Crystal record: HfWMo2S8 (C2)

This crystal was built from WMoTe4 (Cmm2) by replacing 50% of the W by Hf in an ordered pattern, then replacing Te by S.

How was it computed?
Our DFT code relaxed the cell in r2SCAN+rVV10, with our DFT code's soft PAW datasets, plane waves to 500 eV, Gaussian smearing of 0.1 eV. That geometry also served for the hybrid HSE06 (VASP). A copy was also relaxed with rVV10 (our DFT code).

Computing times, on virtual CPUs of a shared AMD EPYC server
Method | k-points | One run
r2SCAN+rVV10 (our DFT code) | 5×5×4 | 2.6 min on 1 CPU
rVV10 (our DFT code) | 5×5×4 | 81 s on 1 CPU
HSE06 (VASP) | 3×3×3 | not given
One run is the wall time to compute the 12-atom cell from scratch, at fixed geometry with those k-points, plus any analysis of its bands, orbitals and charges, which differs between methods.

Spin-orbit coupling is left out of the properties listed below, though the crystal holds W. The formation energy's elemental references include the S8 molecule.

What does the calculation predict?
Band gap (eV): r2SCAN+rVV10 gives 0.02, HSE06 gives 0.17, rVV10 gives 0.00
Formation energy (eV/atom): r2SCAN+rVV10 gives −1.096, rVV10 gives −0.996
Volume per atom (Å³): r2SCAN+rVV10 gives 19.04, rVV10 gives 19.51
Highest TO phonon at Γ (cm⁻¹): r2SCAN+rVV10 gives 402, rVV10 gives 380

What is known of its stability?
At 0 K, r2SCAN+rVV10 finds no imaginary vibration at the zone centre, though rVV10 finds it unstable against strain.

Where are the atoms?
The crystal is monoclinic (C2). Its primitive cell in fractional coordinates:
a, b, c = 6.547, 6.547, 6.358 Å; α, β, γ = 82.47°, 82.47°, 119.73°
Mo 0.4975 0.9973 0.0004
Mo 0.0027 0.5025 0.9996
S 0.6038 0.2722 0.2459
S 0.108 0.7641 0.2527
S 0.7278 0.3962 0.7541
S 0.2359 0.892 0.7473
S 0.7182 0.8904 0.7481
S 0.237 0.409 0.7481
S 0.1096 0.2818 0.2519
S 0.591 0.763 0.2519
Hf 0 0 0
W 0.4975 0.5025 0